Relaxed structures: Fe2TiO5

In Fe2TiO5, one Ti atom in 4 was replaced by V, Zr or Ta. All runs used one cell of 32 atoms, in which the atoms and the lattice relaxed.

Fe2TiO5 (C2/c), spin-polarized, relaxed in r2SCAN:
{"group": "C2/c", "cell": {"a": 10.119, "b": 5.001, "c": 7.022, "beta": 111.06}, "sites": [["Fe", "8f", 0.1361, 0.4948, 0.728], ["O", "4e", 0, 0.1857, 0.25], ["O", "8f", 0.0837, 0.3327, 0.9502], ["O", "8f", 0.186, 0.1539, 0.651], ["Ti", "4a", 0, 0, 0]]}

Fe2TiO5 (C2/c), spin-polarized, relaxed in PBEsol:
{"group": "C2/c", "cell": {"a": 9.992, "b": 4.952, "c": 6.991, "beta": 110.91}, "sites": [["Fe", "8f", 0.135, 0.4919, 0.7245], ["O", "4e", 0, 0.184, 0.25], ["O", "8f", 0.0853, 0.3353, 0.9492], ["O", "8f", 0.1887, 0.1546, 0.6524], ["Ti", "4a", 0, 0, 0]]}

Fe2TiO5 (C2/c), spin-polarized, relaxed in r2SCAN+rVV10:
{"group": "C2/c", "cell": {"a": 10.082, "b": 4.991, "c": 7.002, "beta": 110.96}, "sites": [["Fe", "8f", 0.1361, 0.4952, 0.7278], ["O", "4e", 0, 0.1859, 0.25], ["O", "8f", 0.0842, 0.3327, 0.9501], ["O", "8f", 0.1861, 0.1545, 0.6502], ["Ti", "4a", 0, 0, 0]]}

V substituting for Ti in Fe2TiO5 (C2/c), 1 in 4, spin-polarized, relaxed in r2SCAN:
{"group": "P-1", "cell": {"a": 5.639, "b": 7.427, "c": 8.614, "alpha": 112.0, "beta": 90.25, "gamma": 99.01}, "sites": [["Fe", "2i", 0.0874, 0.8152, 0.5435], ["Fe", "2i", 0.1601, 0.4281, 0.2011], ["Fe", "2i", 0.341, 0.0694, 0.2985], ["Fe", "2i", 0.4125, 0.6878, 0.9564], ["O", "2i", 0.0303, 0.6565, 0.3087], ["O", "2i", 0.0312, 0.032, 0.7824], ["O", "2i", 0.1244, 0.7637, 0.9081], ["O", "2i", 0.1825, 0.3514, 0.4006], ["O", "2i", 0.2336, 0.067, 0.5174], ["O", "2i", 0.264, 0.4352, 0.9835], ["O", "2i", 0.3158, 0.1483, 0.0999], ["O", "2i", 0.3739, 0.7463, 0.595], ["O", "2i", 0.4679, 0.4698, 0.7189], ["O", "2i", 0.4695, 0.841, 0.1901], ["Ti", "1h", 0.5, 0.5, 0.5], ["Ti", "2i", 0.2474, 0.2499, 0.7519], ["V", "1a", 0, 0, 0]]}

V substituting for Ti in Fe2TiO5 (C2/c), 1 in 4, spin-polarized, relaxed in PBEsol:
{"group": "P-1", "cell": {"a": 5.566, "b": 7.405, "c": 8.538, "alpha": 112.49, "beta": 90.32, "gamma": 98.76}, "sites": [["Fe", "2i", 0.0869, 0.817, 0.542], ["Fe", "2i", 0.1542, 0.4236, 0.1997], ["Fe", "2i", 0.3422, 0.0734, 0.2991], ["Fe", "2i", 0.4142, 0.6844, 0.9585], ["O", "2i", 0.033, 0.6557, 0.3095], ["O", "2i", 0.0348, 0.0338, 0.7856], ["O", "2i", 0.1307, 0.7599, 0.909], ["O", "2i", 0.1787, 0.348, 0.3985], ["O", "2i", 0.2357, 0.0641, 0.514], ["O", "2i", 0.2627, 0.4352, 0.9864], ["O", "2i", 0.3115, 0.1439, 0.0949], ["O", "2i", 0.3708, 0.7483, 0.597], ["O", "2i", 0.465, 0.8434, 0.1907], ["O", "2i", 0.4669, 0.4694, 0.7184], ["Ti", "1h", 0.5, 0.5, 0.5], ["Ti", "2i", 0.2493, 0.2504, 0.7514], ["V", "1a", 0, 0, 0]]}

V substituting for Ti in Fe2TiO5 (C2/c), 1 in 4, spin-polarized, relaxed in r2SCAN+rVV10:
{"group": "P-1", "cell": {"a": 5.621, "b": 7.413, "c": 8.592, "alpha": 112.01, "beta": 90.15, "gamma": 99.03}, "sites": [["Fe", "2i", 0.0877, 0.8155, 0.5436], ["Fe", "2i", 0.1599, 0.4281, 0.2013], ["Fe", "2i", 0.3409, 0.0694, 0.2982], ["Fe", "2i", 0.4123, 0.6875, 0.9564], ["O", "2i", 0.031, 0.0319, 0.7823], ["O", "2i", 0.0312, 0.6572, 0.3086], ["O", "2i", 0.1248, 0.7638, 0.9075], ["O", "2i", 0.1817, 0.3517, 0.4009], ["O", "2i", 0.2344, 0.0669, 0.5171], ["O", "2i", 0.2632, 0.4354, 0.9838], ["O", "2i", 0.3165, 0.1481, 0.0995], ["O", "2i", 0.3736, 0.7462, 0.5958], ["O", "2i", 0.4679, 0.4698, 0.7189], ["O", "2i", 0.4687, 0.8404, 0.1903], ["Ti", "1h", 0.5, 0.5, 0.5], ["Ti", "2i", 0.2475, 0.25, 0.7518], ["V", "1a", 0, 0, 0]]}

Zr substituting for Ti in Fe2TiO5 (C2/c), 1 in 4, spin-polarized, relaxed in r2SCAN:
{"group": "P-1", "cell": {"a": 5.651, "b": 7.521, "c": 8.712, "alpha": 111.73, "beta": 90.14, "gamma": 98.93}, "sites": [["Fe", "2i", 0.0846, 0.8162, 0.5422], ["Fe", "2i", 0.1596, 0.437, 0.2063], ["Fe", "2i", 0.3522, 0.0743, 0.3024], ["Fe", "2i", 0.4144, 0.6792, 0.9582], ["O", "2i", 0.0296, 0.0293, 0.7707], ["O", "2i", 0.0298, 0.6617, 0.3109], ["O", "2i", 0.1268, 0.7375, 0.8991], ["O", "2i", 0.1852, 0.3516, 0.4012], ["O", "2i", 0.2384, 0.0677, 0.5172], ["O", "2i", 0.2696, 0.4269, 0.9826], ["O", "2i", 0.3351, 0.1561, 0.1084], ["O", "2i", 0.3686, 0.7425, 0.5912], ["O", "2i", 0.4689, 0.4626, 0.7146], ["O", "2i", 0.4702, 0.8427, 0.1902], ["Ti", "1h", 0.5, 0.5, 0.5], ["Ti", "2i", 0.2538, 0.2488, 0.7461], ["Zr", "1a", 0, 0, 0]]}

Zr substituting for Ti in Fe2TiO5 (C2/c), 1 in 4, spin-polarized, relaxed in PBEsol:
{"group": "P-1", "cell": {"a": 5.589, "b": 7.48, "c": 8.655, "alpha": 112.1, "beta": 90.13, "gamma": 98.82}, "sites": [["Fe", "2i", 0.0834, 0.8165, 0.5395], ["Fe", "2i", 0.1589, 0.4343, 0.2059], ["Fe", "2i", 0.3533, 0.0779, 0.3025], ["Fe", "2i", 0.4149, 0.6786, 0.9599], ["O", "2i", 0.0311, 0.0305, 0.7715], ["O", "2i", 0.0329, 0.6602, 0.3109], ["O", "2i", 0.1289, 0.7356, 0.8984], ["O", "2i", 0.1817, 0.3502, 0.401], ["O", "2i", 0.2397, 0.0661, 0.5145], ["O", "2i", 0.2684, 0.4294, 0.9846], ["O", "2i", 0.3395, 0.1565, 0.1076], ["O", "2i", 0.3656, 0.7447, 0.5923], ["O", "2i", 0.4664, 0.8439, 0.1905], ["O", "2i", 0.4688, 0.462, 0.7136], ["Ti", "1h", 0.5, 0.5, 0.5], ["Ti", "2i", 0.2546, 0.2481, 0.7462], ["Zr", "1a", 0, 0, 0]]}

Zr substituting for Ti in Fe2TiO5 (C2/c), 1 in 4, spin-polarized, relaxed in r2SCAN+rVV10:
{"group": "P-1", "cell": {"a": 5.632, "b": 7.506, "c": 8.691, "alpha": 111.74, "beta": 90.03, "gamma": 98.95}, "sites": [["Fe", "2i", 0.0849, 0.8164, 0.5421], ["Fe", "2i", 0.1598, 0.4369, 0.2067], ["Fe", "2i", 0.3522, 0.0741, 0.3022], ["Fe", "2i", 0.4139, 0.6788, 0.958], ["O", "2i", 0.0292, 0.0293, 0.7705], ["O", "2i", 0.0306, 0.6622, 0.3106], ["O", "2i", 0.1272, 0.7376, 0.8981], ["O", "2i", 0.1844, 0.3518, 0.4016], ["O", "2i", 0.2393, 0.0674, 0.517], ["O", "2i", 0.2687, 0.427, 0.9828], ["O", "2i", 0.3359, 0.1558, 0.1082], ["O", "2i", 0.3683, 0.7423, 0.5917], ["O", "2i", 0.4689, 0.4629, 0.7148], ["O", "2i", 0.4694, 0.8421, 0.1902], ["Ti", "1h", 0.5, 0.5, 0.5], ["Ti", "2i", 0.2536, 0.2487, 0.7463], ["Zr", "1a", 0, 0, 0]]}

Ta substituting for Ti in Fe2TiO5 (C2/c), 1 in 4, spin-polarized, relaxed in r2SCAN:
{"group": "P-1", "cell": {"a": 5.667, "b": 7.498, "c": 8.674, "alpha": 111.97, "beta": 90.41, "gamma": 98.65}, "sites": [["Fe", "2i", 0.0828, 0.8174, 0.5423], ["Fe", "2i", 0.167, 0.4391, 0.2094], ["Fe", "2i", 0.353, 0.0776, 0.3068], ["Fe", "2i", 0.4121, 0.6825, 0.9607], ["O", "2i", 0.0262, 0.6607, 0.3109], ["O", "2i", 0.0381, 0.0338, 0.7834], ["O", "2i", 0.1249, 0.7508, 0.9054], ["O", "2i", 0.1882, 0.3421, 0.3978], ["O", "2i", 0.235, 0.0652, 0.5173], ["O", "2i", 0.2691, 0.4299, 0.9822], ["O", "2i", 0.3224, 0.146, 0.0984], ["O", "2i", 0.3645, 0.7415, 0.592], ["O", "2i", 0.467, 0.8419, 0.1927], ["O", "2i", 0.4674, 0.4683, 0.7181], ["Ta", "1a", 0, 0, 0], ["Ti", "1h", 0.5, 0.5, 0.5], ["Ti", "2i", 0.2563, 0.2545, 0.7495]]}

Ta substituting for Ti in Fe2TiO5 (C2/c), 1 in 4, spin-polarized, relaxed in PBEsol (doubtful):
{"group": "P-1", "cell": {"a": 5.608, "b": 7.459, "c": 8.614, "alpha": 112.34, "beta": 90.39, "gamma": 98.44}, "sites": [["Fe", "2i", 0.081, 0.8172, 0.5395], ["Fe", "2i", 0.1634, 0.4347, 0.2064], ["Fe", "2i", 0.3545, 0.0808, 0.3066], ["Fe", "2i", 0.4144, 0.6815, 0.9624], ["O", "2i", 0.0303, 0.658, 0.31], ["O", "2i", 0.04, 0.0354, 0.7838], ["O", "2i", 0.1262, 0.7474, 0.9035], ["O", "2i", 0.1843, 0.3442, 0.3977], ["O", "2i", 0.2353, 0.0649, 0.5143], ["O", "2i", 0.2675, 0.4319, 0.9858], ["O", "2i", 0.3263, 0.1456, 0.0985], ["O", "2i", 0.3622, 0.744, 0.5929], ["O", "2i", 0.4644, 0.8438, 0.194], ["O", "2i", 0.4683, 0.4666, 0.7164], ["Ta", "1a", 0, 0, 0], ["Ti", "1h", 0.5, 0.5, 0.5], ["Ti", "2i", 0.2575, 0.2529, 0.749]]}

Ta substituting for Ti in Fe2TiO5 (C2/c), 1 in 4, spin-polarized, relaxed in r2SCAN+rVV10:
{"group": "P-1", "cell": {"a": 5.648, "b": 7.486, "c": 8.653, "alpha": 112.01, "beta": 90.31, "gamma": 98.69}, "sites": [["Fe", "2i", 0.0833, 0.8176, 0.5425], ["Fe", "2i", 0.1674, 0.4393, 0.2101], ["Fe", "2i", 0.3529, 0.077, 0.3064], ["Fe", "2i", 0.4115, 0.682, 0.9605], ["O", "2i", 0.0271, 0.6616, 0.3106], ["O", "2i", 0.0375, 0.0337, 0.7831], ["O", "2i", 0.125, 0.7507, 0.9044], ["O", "2i", 0.1873, 0.3421, 0.3981], ["O", "2i", 0.2361, 0.0649, 0.5172], ["O", "2i", 0.268, 0.43, 0.9825], ["O", "2i", 0.3235, 0.1456, 0.0981], ["O", "2i", 0.3644, 0.7415, 0.5929], ["O", "2i", 0.4661, 0.8412, 0.1926], ["O", "2i", 0.467, 0.4686, 0.7184], ["Ta", "1a", 0, 0, 0], ["Ti", "1h", 0.5, 0.5, 0.5], ["Ti", "2i", 0.2557, 0.2545, 0.7495]]}
